Relaxed structures: RuRh2Co2Al5

Films of RuRh2Co2Al5 with (010) faces were cut to different thicknesses. Each has the bulk's composition, and bare surfaces. Indices refer to the conventional cell of the ordered crystal (Cm). The in-plane lattice was held at the bulk's, and all atoms relaxed.

RuRh2Co2Al5 (Cm), relaxed in PBEsol:
{"group": "Cm", "cell": {"a": 12.378, "b": 4.123, "c": 5.056, "beta": 105.77}, "sites": [["Al", "2a", 0.0015, 0, 0.9961], ["Al", "2a", 0.0961, 0.5, 0.4039], ["Al", "2a", 0.1948, 0, 0.7998], ["Al", "2a", 0.3015, 0.5, 0.1992], ["Al", "2a", 0.4065, 0, 0.602], ["Co", "2a", 0.0013, 0, 0.5032], ["Co", "2a", 0.1003, 0.5, 0.9005], ["Rh", "2a", 0.1982, 0, 0.2996], ["Rh", "2a", 0.2986, 0.5, 0.6961], ["Ru", "2a", 0.4011, 0, 0.0996]]}

The (010) surface of RuRh2Co2Al5 (Cm), 4.1 Å film, spin-polarized, relaxed in r2SCAN:
20
Lattice="12.0531 0.0012 0 -0.7151 5.0125 0 0 0 15.0622" pbc="T T F"
Al 10.528 1.427 6.269
Al 7.88 4.506 6.312
Al 0.798 3.697 6.359
Ru 10.372 3.967 6.434
Rh 8.049 1.984 6.453
Al 5.603 2.397 6.457
Al 3.543 0.506 6.601
Rh 3.197 3.01 6.605
Co 0.987 1.164 6.744
Co 5.388 4.912 6.822
Co -0.282 2.405 8.24
Co 6.656 3.671 8.318
Rh 9.581 0.505 8.457
Al 9.212 3.013 8.461
Ru 4.703 1.46 8.628
Rh 1.665 4.489 8.609
Al 11.272 4.905 8.606
Al 7.182 1.193 8.703
Al 2.211 1.999 8.75
Al 4.144 3.933 8.793

The (010) surface of RuRh2Co2Al5 (Cm), 4.1 Å film, spin-polarized, relaxed in PBEsol:
20
Lattice="12.032 0.0034 0 -0.7129 5.0054 0 0 0 15.0622" pbc="T T F"
Al 10.537 1.484 6.283
Al 7.855 4.504 6.323
Al 5.613 2.402 6.379
Al 0.773 3.614 6.353
Al 3.522 0.517 6.539
Rh 8.05 1.981 6.508
Ru 10.345 4.007 6.515
Rh 3.2 3.024 6.58
Co 0.96 1.122 6.774
Co 5.396 4.886 6.805
Co -0.263 2.382 8.256
Co 6.619 3.626 8.288
Rh 9.572 0.523 8.482
Ru 4.686 1.504 8.547
Al 9.181 3.021 8.523
Rh 1.677 4.483 8.555
Al 7.145 1.113 8.709
Al 2.195 2.001 8.74
Al 11.272 4.907 8.683
Al 4.165 3.986 8.779

The (010) surface of RuRh2Co2Al5 (Cm), 6.2 Å film, relaxed in r2SCAN:
30
Lattice="12.0531 0.0012 0 -0.7151 5.0125 0 0 0 17.1239" pbc="T T F"
Al 3.561 0.534 6.449
Al 10.695 1.541 6.469
Al 5.675 2.495 6.485
Rh 3.18 3.037 6.523
Al 0.684 3.499 6.473
Ru 10.299 4.034 6.513
Al 7.746 4.465 6.477
Co 1.06 1.027 6.631
Rh 8.125 1.965 6.553
Co 5.319 4.975 6.619
Al 12.047 0.017 8.562
Rh 9.568 0.498 8.562
Al 7.067 0.95 8.562
Ru 4.618 1.502 8.562
Al 2.09 2.03 8.562
Co -0.345 2.515 8.562
Al 9.244 3.016 8.562
Co 6.743 3.484 8.562
Al 4.296 4.009 8.562
Rh 1.737 4.535 8.562
Co 1.06 1.027 10.493
Co 5.319 4.975 10.505
Rh 8.125 1.965 10.57
Al 5.675 2.495 10.639
Rh 3.18 3.037 10.601
Ru 10.299 4.034 10.611
Al 7.746 4.465 10.647
Al 3.561 0.534 10.675
Al 10.695 1.541 10.655
Al 0.684 3.499 10.651

The (010) surface of RuRh2Co2Al5 (Cm), 6.2 Å film, relaxed in PBEsol:
30
Lattice="12.032 0.0034 0 -0.7129 5.0054 0 0 0 17.1239" pbc="T T F"
Al 3.55 0.53 6.44
Al 10.676 1.539 6.462
Al 5.667 2.496 6.481
Rh 3.176 3.03 6.531
Al 0.686 3.491 6.465
Ru 10.28 4.031 6.52
Al 7.733 4.467 6.47
Co 1.06 1.018 6.634
Rh 8.118 1.969 6.558
Co 5.305 4.975 6.622
Al 12.028 0.023 8.562
Rh 9.551 0.501 8.562
Al 7.057 0.953 8.562
Ru 4.607 1.498 8.562
Al 2.083 2.022 8.562
Co -0.347 2.515 8.562
Al 9.226 3.014 8.562
Co 6.735 3.482 8.562
Al 4.292 4.002 8.562
Rh 1.741 4.523 8.562
Co 1.06 1.018 10.49
Co 5.305 4.975 10.502
Rh 8.118 1.969 10.566
Al 5.667 2.496 10.643
Rh 3.176 3.03 10.593
Ru 10.28 4.031 10.604
Al 3.55 0.53 10.684
Al 10.676 1.539 10.662
Al 0.686 3.491 10.659
Al 7.733 4.467 10.654

The (010) surface of RuRh2Co2Al5 (Cm), 8.2 Å film, relaxed in r2SCAN:
40
Lattice="12.0531 0.0012 0 -0.7151 5.0125 0 0 0 19.1857" pbc="T T F"
Al 3.56 0.527 6.455
Al 10.696 1.538 6.463
Rh 8.117 1.978 6.533
Al 5.669 2.497 6.486
Rh 3.181 3.03 6.525
Al 0.692 3.489 6.484
Ru 10.304 4.036 6.502
Al 7.746 4.481 6.465
Co 1.07 1.012 6.624
Co 5.317 4.979 6.602
Al 0.007 0.015 8.547
Al 7.057 0.964 8.542
Al 9.236 3.021 8.513
Rh 9.562 0.51 8.573
Ru 4.62 1.503 8.588
Al 2.084 2.002 8.552
Co -0.341 2.498 8.587
Co 6.734 3.509 8.589
Al 4.307 4.021 8.553
Rh 1.743 4.516 8.604
Co 1.065 1.002 10.596
Al 10.691 1.515 10.633
Rh 8.128 2.011 10.581
Al 5.676 2.522 10.639
Rh 3.178 3.016 10.613
Al 0.673 3.47 10.643
Ru 10.289 4.01 10.598
Al 7.753 4.508 10.634
Co 5.328 5.005 10.599
Al 3.567 0.514 10.673
Co -0.352 2.472 12.584
Co 6.739 3.519 12.561
Rh 9.565 0.524 12.661
Al 7.076 0.984 12.702
Ru 4.635 1.529 12.683
Al 2.077 1.975 12.72
Al 9.229 3.034 12.731
Al 4.312 4.043 12.722
Rh 1.733 4.484 12.653
Al 11.338 5.004 12.7

The (010) surface of RuRh2Co2Al5 (Cm), 8.2 Å film, relaxed in PBEsol:
40
Lattice="12.032 0.0034 0 -0.7129 5.0054 0 0 0 19.1857" pbc="T T F"
Al 3.549 0.525 6.43
Al 10.675 1.538 6.447
Al 7.733 4.479 6.45
Rh 8.11 1.978 6.546
Al 5.661 2.499 6.469
Rh 3.177 3.025 6.537
Al 0.694 3.483 6.466
Ru 10.286 4.034 6.52
Co 1.065 1.004 6.634
Co 5.305 4.978 6.612
Al 9.218 3.017 8.528
Al 0.01 0.018 8.564
Rh 9.546 0.51 8.571
Al 7.046 0.964 8.555
Ru 4.608 1.501 8.577
Al 2.076 1.996 8.562
Co -0.344 2.499 8.582
Co 6.727 3.502 8.585
Al 4.304 4.016 8.564
Rh 1.747 4.507 8.595
Co 1.067 0.998 10.601
Al 10.677 1.515 10.621
Rh 8.12 2.006 10.591
Al 5.67 2.522 10.622
Rh 3.174 3.011 10.615
Al 0.674 3.465 10.631
Ru 10.268 4.006 10.609
Al 7.736 4.501 10.624
Co 5.316 5.003 10.603
Al 3.558 0.512 10.657
Rh 9.55 0.525 12.649
Co 11.677 2.477 12.574
Co 6.725 3.509 12.552
Rh 1.737 4.479 12.64
Al 7.066 0.981 12.72
Ru 4.626 1.53 12.666
Al 2.073 1.975 12.736
Al 4.302 4.039 12.739
Al -0.711 5 12.717
Al 9.209 3.029 12.755
